Computed properties of CaCdO2 (Pnma)

This crystal was built from SrZnO2 (Pnma) by replacing Zn by Cd, then replacing Sr by Ca.

How was it computed?
We optimised the atoms and lattice with plane-wave r2SCAN in our DFT code, keeping the symmetry. We then ran the hybrid HSE06 (VASP) on the result. For comparison we relaxed it with PBEsol (our DFT code).

Computing times, on virtual CPUs of a shared AMD EPYC server
Method | k-points | One run
r2SCAN (our DFT code) | 4×7×2 | 71 s on 1 CPU
PBEsol (our DFT code) | 4×7×2 | 32 s on 1 CPU
r2SCAN+D4 (our DFT code) | 4×7×2 | 35 s on 1 CPU
SCAN+rVV10 (VASP) | 4×7×2 | not given
HSE06 (VASP) | 2×4×1 | not given
HISS (our DFT code) | 2×4×1 | 54 s on 1 CPU
One run is the wall time to compute the 16-atom cell from scratch, at fixed geometry with those k-points, plus any analysis of its bands, orbitals and charges, which differs between methods.

A machine-learned potential finds that this structure, once disturbed, distorts and gains at least 37 meV per atom.

Where are the atoms?
data_CaCdO2
_symmetry_space_group_name_H-M 'Pnma'
_symmetry_Int_Tables_number 62
_cell_length_a 5.833
_cell_length_b 3.282
_cell_length_c 11.405
_cell_angle_alpha 90
_cell_angle_beta 90
_cell_angle_gamma 90
loop_
_atom_site_label
_atom_site_fract_x
_atom_site_fract_y
_atom_site_fract_z
O1 0.1335 0.25 0.2446
O2 0.2625 0.25 0.498
Cd1 0.4 0.25 0.1048
Ca1 0.0949 0.25 0.8569

What does the calculation predict?
Property | Method and value
Band gap (eV) | r2SCAN gives 1.21, HSE06 gives 2.04, PBEsol gives 0.75
Formation energy (eV/atom) | r2SCAN gives −2.155, PBEsol gives −1.989
Volume per atom (Å³) | r2SCAN gives 13.64, PBEsol gives 13.43
Mean static permittivity | r2SCAN gives 18.2
Harmonic-mean electron mass (m_e) | r2SCAN gives 0.298, PBEsol gives 0.263
Harmonic-mean hole mass (m_e) | PBEsol gives 1.42

In r2SCAN the gap is indirect; the valence edge is mainly O p. The hybrid HISS in our DFT code disagrees on the band gap, giving 2.77 eV.

What is known of its stability?
At 0 K, r2SCAN finds it unstable, with imaginary vibration at the zone centre (down to 42i cm⁻¹), though local-orbital LDA in the program SIESTA finds no imaginary vibration at the zone centre.